Relaxed structures: AgCd

Hydrostatic pressure was applied to AgCd. The atoms and the lattice relaxed at each pressure.

AgCd (Pm-3m), at 1.5 GPa, relaxed in PBEsol (our DFT code):
{"group": "Pm-3m", "cell": {"a": 3.291}, "sites": [["Ag", "1a", 0, 0, 0], ["Cd", "1b", 0.5, 0.5, 0.5]]}

AgCd (Pm-3m), at 1.5 GPa, relaxed in WC (GPAW):
{"group": "Pm-3m", "cell": {"a": 3.292}, "sites": [["Ag", "1a", 0, 0, 0], ["Cd", "1b", 0.5, 0.5, 0.5]]}

AgCd (Pm-3m), at 1.5 GPa, relaxed in PBE (SIESTA):
{"group": "Pm-3m", "cell": {"a": 3.361}, "sites": [["Ag", "1a", 0, 0, 0], ["Cd", "1b", 0.5, 0.5, 0.5]]}

AgCd (Pm-3m), at 3 GPa, relaxed in PBEsol (our DFT code):
{"group": "Pm-3m", "cell": {"a": 3.276}, "sites": [["Ag", "1a", 0, 0, 0], ["Cd", "1b", 0.5, 0.5, 0.5]]}

AgCd (Pm-3m), at 3 GPa, relaxed in WC (GPAW):
{"group": "Pm-3m", "cell": {"a": 3.277}, "sites": [["Ag", "1a", 0, 0, 0], ["Cd", "1b", 0.5, 0.5, 0.5]]}

AgCd (Pm-3m), at 3 GPa, relaxed in PBE (SIESTA):
{"group": "Pm-3m", "cell": {"a": 3.343}, "sites": [["Ag", "1a", 0, 0, 0], ["Cd", "1b", 0.5, 0.5, 0.5]]}

AgCd (Pm-3m), at 6 GPa, relaxed in PBEsol (our DFT code):
{"group": "Pm-3m", "cell": {"a": 3.249}, "sites": [["Ag", "1a", 0, 0, 0], ["Cd", "1b", 0.5, 0.5, 0.5]]}

AgCd (Pm-3m), at 6 GPa, relaxed in WC (GPAW):
{"group": "Pm-3m", "cell": {"a": 3.251}, "sites": [["Ag", "1a", 0, 0, 0], ["Cd", "1b", 0.5, 0.5, 0.5]]}

AgCd (Pm-3m), at 6 GPa, relaxed in r2SCAN (our DFT code):
{"group": "Pm-3m", "cell": {"a": 3.279}, "sites": [["Ag", "1a", 0, 0, 0], ["Cd", "1b", 0.5, 0.5, 0.5]]}

AgCd (Pm-3m), at 6 GPa, relaxed in PBE (SIESTA):
{"group": "Pm-3m", "cell": {"a": 3.309}, "sites": [["Ag", "1a", 0, 0, 0], ["Cd", "1b", 0.5, 0.5, 0.5]]}
